Crystal record: In2GaBSb4 (R3m)

In2GaBSb4 was built from InGaSb2 (R3m; itself made from GaSb by substitution) by making a 1 + 1 superlattice of Ga and Al (0001) planes ({111} on the underlying cubic axes), then replacing Al by B.

We optimised the atoms and lattice with plane-wave PBE in VASP, keeping the symmetry. For comparison we relaxed it with the machine-learned potential PET-OMat-S.

Computing times, on virtual CPUs of a shared server
Method | k-points | One run
PBE (VASP) | 9×9×9 | 2.6 min on 4 CPUs
PET-OMat-S | n/a | under 1 s on 1 CPU
One run is the wall time to compute the 8-atom cell from scratch, at fixed geometry with those k-points, plus any analysis of its bands, orbitals and charges, which differs between methods.

The density of states is a broadened average over interpolated bands, and can be 20% or more from the value at the Fermi level itself.

data_In2GaBSb4
_symmetry_space_group_name_H-M 'R3m'
_symmetry_Int_Tables_number 160
_cell_length_a 4.38
_cell_length_b 4.38
_cell_length_c 43.634
_cell_angle_alpha 90
_cell_angle_beta 90
_cell_angle_gamma 120
loop_
_atom_site_label
_atom_site_fract_x
_atom_site_fract_y
_atom_site_fract_z
B1 0 0 0.7487
Ga1 0 0 0.2501
In1 0 0 0.4955
In2 0 0 0.0028
Sb1 0 0 0.6962
Sb2 0 0 0.1889
Sb3 0 0 0.4301
Sb4 0 0 0.9376

Formation energy (eV/atom): PBE gives 0.187, PET-OMat-S gives 0.194
Volume per atom (Å³): PBE gives 30.21, PET-OMat-S gives 30.16
Bulk modulus (GPa): PET-OMat-S gives 45
Density of states at E_F (states/eV per atom): PBE gives 0.11

It has no band gap in PBE.

At 0 K, PET-OMat-S finds no imaginary vibration in a supercell of 32 atoms. In PBE it is unstable against its elements.